Relaxed structures: ZrTiGe2Si2

In ZrTiGe2Si2, every Ti atom was replaced by Nb, Hf or Ta. Each began in the structure of ZrTiGe2Si2, and the atoms and the lattice relaxed within its symmetry.

ZrTiGe2Si2 (C2), relaxed in optB88-vdW (CP2K):
{"group": "C2", "cell": {"a": 5.129, "b": 8.806, "c": 5.156, "beta": 119.68}, "sites": [["Ge", "2a", 0, 0.1636, 0], ["Ge", "2b", 0, 0.5834, 0.5], ["Si", "2a", 0, 0.8416, 0], ["Si", "2b", 0, 0.9124, 0.5], ["Ti", "2a", 0, 0.4974, 0], ["Zr", "2b", 0, 0.2515, 0.5]]}

ZrNbGe2Si2 (C2), relaxed in PBE (VASP):
{"group": "C2", "cell": {"a": 5.076, "b": 8.732, "c": 5.149, "beta": 119.52}, "sites": [["Ge", "2a", 0, 0.1605, 0], ["Ge", "2b", 0, 0.5917, 0.5], ["Nb", "2a", 0, 0.4973, 0], ["Si", "2a", 0, 0.8442, 0], ["Si", "2b", 0, 0.9041, 0.5], ["Zr", "2b", 0, 0.2521, 0.5]]}

ZrNbGe2Si2 (C2), relaxed in optB88-vdW (CP2K):
{"group": "C2", "cell": {"a": 5.125, "b": 8.834, "c": 5.172, "beta": 119.67}, "sites": [["Ge", "2a", 0, 0.1608, 0], ["Ge", "2b", 0, 0.5912, 0.5], ["Nb", "2a", 0, 0.4969, 0], ["Si", "2a", 0, 0.844, 0], ["Si", "2b", 0, 0.9048, 0.5], ["Zr", "2b", 0, 0.2524, 0.5]]}

ZrHfGe2Si2 (C2), relaxed in PBEsol (Quantum ESPRESSO):
{"group": "C2", "cell": {"a": 5.111, "b": 8.712, "c": 5.174, "beta": 119.58}, "sites": [["Ge", "2a", 0, 0.8394, 0], ["Ge", "2b", 0, 0.9107, 0.5], ["Hf", "2a", 0, 0.5011, 0], ["Si", "2a", 0, 0.1565, 0], ["Si", "2b", 0, 0.5933, 0.5], ["Zr", "2b", 0, 0.2491, 0.5]]}

ZrHfGe2Si2 (C2), relaxed in PBE (VASP):
{"group": "C2", "cell": {"a": 5.172, "b": 8.833, "c": 5.228, "beta": 119.64}, "sites": [["Ge", "2a", 0, 0.8397, 0], ["Ge", "2b", 0, 0.9105, 0.5], ["Hf", "2a", 0, 0.5016, 0], ["Si", "2a", 0, 0.1565, 0], ["Si", "2b", 0, 0.5932, 0.5], ["Zr", "2b", 0, 0.2486, 0.5]]}

ZrHfGe2Si2 (C2), relaxed in optB88-vdW (CP2K):
{"group": "C2", "cell": {"a": 5.22, "b": 8.932, "c": 5.248, "beta": 119.75}, "sites": [["Ge", "2a", 0, 0.1613, 0], ["Ge", "2b", 0, 0.5884, 0.5], ["Hf", "2a", 0, 0.4978, 0], ["Si", "2a", 0, 0.8425, 0], ["Si", "2b", 0, 0.9083, 0.5], ["Zr", "2b", 0, 0.2517, 0.5]]}

ZrTaGe2Si2 (C2), relaxed in optB88-vdW (CP2K):
{"group": "C2", "cell": {"a": 5.117, "b": 8.818, "c": 5.155, "beta": 119.73}, "sites": [["Ge", "2a", 0, 0.1604, 0], ["Ge", "2b", 0, 0.5913, 0.5], ["Si", "2a", 0, 0.8441, 0], ["Si", "2b", 0, 0.9053, 0.5], ["Ta", "2a", 0, 0.4965, 0], ["Zr", "2b", 0, 0.2525, 0.5]]}

ZrHfGe2Si2 (C2), held on the lattice of ZrTiGe2Si2, relaxed in PBEsol (Quantum ESPRESSO):
{"group": "C2", "cell": {"a": 5.011, "b": 8.575, "c": 5.082, "beta": 119.48}, "sites": [["Ge", "2a", 0, 0.1608, 0], ["Ge", "2b", 0, 0.5891, 0.5], ["Hf", "2a", 0, 0.499, 0], ["Si", "2a", 0, 0.8431, 0], ["Si", "2b", 0, 0.907, 0.5], ["Zr", "2b", 0, 0.2509, 0.5]]}

ZrHfGe2Si2 (C2), held on the lattice of ZrTiGe2Si2, relaxed in PBE (VASP):
{"group": "C2", "cell": {"a": 5.075, "b": 8.698, "c": 5.135, "beta": 119.51}, "sites": [["Ge", "2a", 0, 0.1604, 0], ["Ge", "2b", 0, 0.5895, 0.5], ["Hf", "2a", 0, 0.4983, 0], ["Si", "2a", 0, 0.8432, 0], ["Si", "2b", 0, 0.9071, 0.5], ["Zr", "2b", 0, 0.2515, 0.5]]}

ZrHfGe2Si2 (C2), held on the lattice of ZrTiGe2Si2, relaxed in optB88-vdW (CP2K):
{"group": "C2", "cell": {"a": 5.13, "b": 8.806, "c": 5.155, "beta": 119.67}, "sites": [["Ge", "2a", 0, 0.1609, 0], ["Ge", "2b", 0, 0.5888, 0.5], ["Hf", "2a", 0, 0.4979, 0], ["Si", "2a", 0, 0.8427, 0], ["Si", "2b", 0, 0.908, 0.5], ["Zr", "2b", 0, 0.2518, 0.5]]}
